Mo2Ir3Co3 (P-6m2)

The starting structure is a calculated one from the Open Quantum Materials Database.

We optimised the atoms and lattice with plane-wave r2SCAN in VASP, keeping the symmetry. We then ran all-electron LDA (VWN) (FLEUR) on the result. For comparison we relaxed it with PBEsol (VASP) and the machine-learned potential PET-OMat-S.

Computing times, on virtual CPUs of a shared Intel Xeon server
Method | k-points | One run
r2SCAN (VASP) | 8×8×9 | not given
r2SCAN (GPAW) | 8×8×9 | 4.2 min on 8 CPUs
PBEsol (VASP) | 8×8×9 | not given
LDA (VWN) (FLEUR) | 8×8×9 | not given
MS2 (VASP) | 8×8×9 | not given
mTASK (VASP) | 8×8×9 | not given
PET-OMat-S | n/a | under 1 s on 1 CPU
PBEsol+DMFT (w2dynamics) | 10×10×10 | not given
One run is the wall time to compute the 8-atom cell from scratch, at fixed geometry with those k-points, plus any analysis of its bands, orbitals and charges, which differs between methods. DMFT's k-points and times are for primitive cells, which can have fewer atoms, and one run covers its bands and all the iterations of its loop.

r2SCAN tends to overstate a metal's moments. The density of states is a broadened average over interpolated bands, and can be 20% or more from the value at the Fermi level itself. Bulk Mo2Ir3Co3 was computed with parallel spins. At its relaxed geometry under PBEsol, the lower of two antiparallel starts ends within 15 meV per magnetic atom, so the true order is left open. That test may not hold for r2SCAN, which finds much larger moments.

The crystal is hexagonal, P-6m2 (No. 187), with a = 5.373 Å, c = 4.256 Å. Its sites are Co 3j (0.1655, 0.3310, 0); Mo 1e (2/3, 1/3, 0), 1b (0, 0, 1/2); Ir 3k (0.0056, 0.5028, 1/2).

Property | Method and value
Formation energy (eV/atom) | r2SCAN gives −0.164, PBEsol gives −0.213, PET-OMat-S gives −0.203
Spin moment per atom (μB) | r2SCAN gives 0.46, PBEsol gives 0.19, LDA (VWN) gives 0.16
Volume per atom (Å³) | r2SCAN gives 13.30, PBEsol gives 12.89, PET-OMat-S gives 13.30
Bulk modulus (GPa) | PET-OMat-S gives 272
Density of states at E_F (states/eV per atom) | r2SCAN gives 0.47, PBEsol gives 0.76, LDA (VWN) gives 0.87

It has no band gap in r2SCAN, and the states at the Fermi level are mainly Co d, Ir d and Mo d. Dynamical mean-field theory (PBEsol+DMFT in w2dynamics; U = 7.3 eV and J = 0.88 eV on Co d; U = 3.2 eV and J = 0.53 eV on Mo d) describes the paramagnet at 600 K. Such results depend on U and J. The paramagnet is a Fermi liquid. It has a mass enhancement of 1.5 and no large unscreened d moment.

At 0 K, PET-OMat-S finds no imaginary vibration in a supercell of 64 atoms.